Relaxed structures: Ti4AlCN2

The amount of Mn in Ti4AlCN2 was varied, by putting it in place of one Ti atom (site 6 of 8) in cells of 48 and 16 atoms. In each cell the atoms and the lattice relaxed.

Ti4AlCN2 (P3m1), relaxed in LAK (VASP):
{"group": "P3m1", "cell": {"a": 3.038, "c": 23.607}, "sites": [["Al", "1b", "1/3", "2/3", 0.2493], ["Al", "1c", "2/3", "1/3", 0.7517], ["C", "1a", 0, 0, 0.4989], ["C", "1b", "1/3", "2/3", 0.6081], ["N", "1a", 0, 0, 0.0002], ["N", "1b", "1/3", "2/3", 0.8955], ["N", "1c", "2/3", "1/3", 0.1047], ["N", "1c", "2/3", "1/3", 0.3917], ["Ti", "1a", 0, 0, 0.1546], ["Ti", "1a", 0, 0, 0.3438], ["Ti", "1a", 0, 0, 0.6556], ["Ti", "1a", 0, 0, 0.8462], ["Ti", "1b", "1/3", "2/3", 0.0538], ["Ti", "1b", "1/3", "2/3", 0.4477], ["Ti", "1c", "2/3", "1/3", 0.5516], ["Ti", "1c", "2/3", "1/3", 0.9465]]}

Mn substituting for Ti (site 6 of 8) in Ti4AlCN2 (P3m1), 4.17% Mn, relaxed in PBEsol (Quantum ESPRESSO) (doubtful):
{"group": "P31m", "cell": {"a": 5.189, "c": 23.135}, "sites": [["Al", "1a", 0, 0, 0.7528], ["Al", "2b", "1/3", "2/3", 0.7532], ["Al", "3c", 0, 0.6666, 0.2487], ["C", "3c", 0, 0.3333, 0.4987], ["C", "3c", 0, 0.6667, 0.6082], ["Mn", "1a", 0, 0, 0.9434], ["N", "1a", 0, 0, 0.1048], ["N", "1a", 0, 0, 0.3911], ["N", "2b", "1/3", "2/3", 0.104], ["N", "2b", "1/3", "2/3", 0.3911], ["N", "3c", 0, 0.3238, 0.9987], ["N", "3c", 0, 0.6638, 0.8959], ["Ti", "1a", 0, 0, 0.5511], ["Ti", "2b", "1/3", "2/3", 0.551], ["Ti", "2b", "1/3", "2/3", 0.9494], ["Ti", "3c", 0, 0.3274, 0.8508], ["Ti", "3c", 0, 0.3333, 0.3444], ["Ti", "3c", 0, 0.3334, 0.6554], ["Ti", "3c", 0, 0.3336, 0.1525], ["Ti", "3c", 0, 0.6668, 0.4469], ["Ti", "3c", 0, 0.6718, 0.0529]]}

Mn substituting for Ti (site 6 of 8) in Ti4AlCN2 (P3m1), 12.5% Mn, relaxed in PBEsol (Quantum ESPRESSO) (doubtful):
16
Lattice="3.0036 0 0 -1.5018 2.6012 0 0 0 22.74" pbc="T T T"
Ti 0 1.734 1.053
N 1.502 0.867 2.247
Ti 0 0 3.379
Al 0 1.734 5.59
Ti 0 0 7.808
N 1.502 0.867 8.879
Ti 0 1.734 10.171
C 0 0 11.366
Ti 1.502 0.867 12.573
C 0 1.734 13.897
Ti 0 0 14.986
Al 1.502 0.867 17.236
Ti 0 0 19.509
N 0 1.734 20.533
Mn 1.502 0.867 21.469
N 0 0 22.593

Mn substituting for Ti (site 6 of 8) in Ti4AlCN2 (P3m1), 12.5% Mn, relaxed in LAK (VASP) (doubtful):
16
Lattice="3.0499 0 0 -1.5249 2.6413 0 0 0 23.146" pbc="T T T"
Ti 0 1.761 1.069
N 1.525 0.88 2.3
Ti 0 0 3.487
Al 0 1.761 5.696
Ti 0 0 7.92
N 1.525 0.88 9.04
Ti 0 1.761 10.361
C 0 0 11.563
Ti 1.525 0.88 12.804
C 0 1.761 14.139
Ti 0 0 15.256
Al 1.525 0.88 17.528
Ti 0 0 19.825
N 0 1.761 20.844
Mn 1.525 0.88 21.851
N 0 0 23.057
